Crystal record: Sc4TaP4N (Immm)

This crystal was built from Sc4TaN5 (Immm) by replacing 80% of the N by P in an ordered pattern.

Method
We optimised the atoms and lattice with plane-wave r2SCAN in VASP, keeping the symmetry. For comparison we relaxed it with PBEsol (VASP), the machine-learned potential MACE-MPA-0 and vdW-DF2 (VASP).

Computing times, on virtual CPUs of a shared Intel Xeon server
Method | k-points | One run
r2SCAN (VASP) | 10×10×10 | 5.1 min on 8 CPUs
PBEsol (VASP) | 10×10×10 | 3.5 min on 4 CPUs
vdW-DF2 (VASP) | 10×10×10 | 3.2 min on 12 CPUs
MACE-MPA-0 | n/a | under 1 s on 1 CPU
One run is the wall time to compute the 10-atom cell from scratch, at fixed geometry with those k-points, plus any analysis of its bands, orbitals and charges, which differs between methods.

A machine-learned potential finds that this structure, once disturbed, distorts and gains at least 62 meV per atom. The formation energy's elemental references include orthorhombic P. vdW-DF2 is the second nonlocal van der Waals functional, made for molecules. The density of states is a broadened average over interpolated bands, and can be 20% or more from the value at the Fermi level itself.

Structure
The crystal is orthorhombic (Immm). Its primitive cell in extended XYZ format, in Å:
10
Lattice="-3.5333 0 0 0 5.1255 0 1.7666 -2.5627 -9.1816" pbc="T T T"
N 0 2.563 0
P 0 2.563 -7.418
P -1.767 0 -1.764
P 0 2.563 -3.562
P -1.767 0 -5.619
Sc -1.767 2.563 -5.504
Sc 0 0 -3.678
Sc -1.767 2.563 -1.534
Sc 0 0 -7.648
Ta 0 0 0

Stability
At 0 K, MACE-MPA-0 finds it unstable, with imaginary vibration at the zone centre (down to 192i cm⁻¹).

Properties
Method | Formation energy (eV/atom) | Volume per atom (Å³) | Bulk modulus (GPa) | Density of states within 0.4 eV of E_F (states/eV per atom)
r2SCAN | −1.427 | 16.63 | n/a | 0.25
PBEsol | −1.332 | 16.07 | n/a | 0.27
MACE-MPA-0 | −1.286 | 16.48 | 127 | n/a
vdW-DF2 | −1.254 | 17.65 | n/a | 0.30

It has no band gap in r2SCAN, and the states at the Fermi level are mainly Ta d and Sc d.